Relaxed structures: Ga2AlB2P5

Films of Ga2AlB2P5 with (11-20) faces were cut to different thicknesses. Each has the bulk's composition, and bare surfaces. Indices refer to the conventional cell of the ordered crystal (R3m). The in-plane lattice was held at the bulk's, and all atoms relaxed.

The (11-20) surface of Ga2AlB2P5 (R3m), 3.6 Å film, relaxed in PBE (Quantum ESPRESSO):
20
Lattice="15.1676 0.0001 0 -0.8651 6.2141 0 0 0 14.8116" pbc="T T F"
P 4.257 5.977 6.049
P 7.792 2.67 6.096
P 1.432 3.112 6.213
P 14.26 0.987 7.044
P 10.868 5.099 6.998
Ga 2.231 5.174 6.966
Ga 5.82 1.778 7.065
B -0.231 2.767 7.124
B 12.431 0.608 7.333
Al 9.076 1.345 7.446
Al 8.644 4.452 7.365
B 11.999 3.715 7.479
Ga 5.387 4.885 7.747
B -0.663 5.874 7.687
P 11.301 1.992 7.813
Ga 2.663 2.067 7.846
P 13.827 4.094 7.768
P 1.865 0.005 8.599
P 7.36 5.777 8.715
P 4.69 2.87 8.762

The (11-20) surface of Ga2AlB2P5 (R3m), 5.4 Å film, relaxed in PBE (Quantum ESPRESSO) (doubtful: the cells may differ in a second way, such as a distortion that only some of them made, so their differences needn't come from the stated change):
30
Lattice="15.1676 0.0001 0 -0.8651 6.2141 0 0 0 16.6233" pbc="T T F"
P 8.166 2.219 6.094
P 4.436 5.728 6.078
P 1.28 3.173 6.196
Ga 5.938 1.702 6.623
P 11.131 4.982 6.596
Ga 2.206 5.283 6.615
Al 8.866 4.336 6.754
P 14.138 1.088 7.171
B -0.335 2.965 7.19
B 12.233 0.55 7.367
P 1.923 0.221 8.312
Al 8.872 1.569 8.312
P 11.233 1.939 8.312
Ga 2.302 2.54 8.312
P 4.709 2.807 8.312
B 11.725 3.959 8.312
P 13.766 4.142 8.312
Ga 5.162 5.122 8.312
P 7.537 5.472 8.312
B -0.834 6.051 8.312
B 12.233 0.55 9.257
B -0.335 2.965 9.433
P 14.138 1.088 9.452
Al 8.866 4.336 9.87
Ga 5.938 1.702 10.001
P 11.131 4.982 10.027
Ga 2.206 5.283 10.008
P 1.28 3.173 10.427
P 8.166 2.219 10.529
P 4.436 5.728 10.545

The (11-20) surface of Ga2AlB2P5 (R3m), 7.2 Å film, relaxed in PBE (Quantum ESPRESSO):
40
Lattice="15.1676 0.0001 0 -0.8651 6.2141 0 0 0 18.4349" pbc="T T F"
P 8.235 2.234 6.003
P 4.346 5.792 5.966
P 1.191 3.206 6.136
Ga 6.001 1.692 6.608
Ga 2.12 5.303 6.64
P 11.166 4.91 6.833
P 14.238 1.005 6.888
Al 8.887 4.285 6.883
B 14.742 2.907 7.148
B 12.428 0.568 7.308
Al 9.006 1.482 8.129
Ga 2.377 2.468 8.08
Ga 5.165 5.1 8.103
P 4.724 2.806 8.235
P 1.867 0.218 8.345
P 7.52 5.457 8.326
P 11.413 1.777 8.383
B 11.855 3.821 8.421
P 13.834 4.075 8.403
B 14.229 6.144 8.403
B 12.287 0.714 10.014
P 14.266 0.968 10.032
B 14.662 3.037 10.032
P 7.953 2.35 10.109
P 1.434 3.325 10.09
P 10.98 4.884 10.052
P 4.292 5.913 10.2
Ga 5.598 1.993 10.332
Al 8.573 4.589 10.306
Ga 1.945 5.575 10.355
B 11.995 3.675 11.127
B 14.309 6.014 11.287
P 13.805 4.112 11.547
Al 9.319 1.178 11.552
P 11.598 1.803 11.602
Ga 2.552 2.196 11.795
Ga 5.569 4.799 11.827
P 1.624 0.099 12.299
P 7.803 5.341 12.432
P 4.779 2.685 12.469
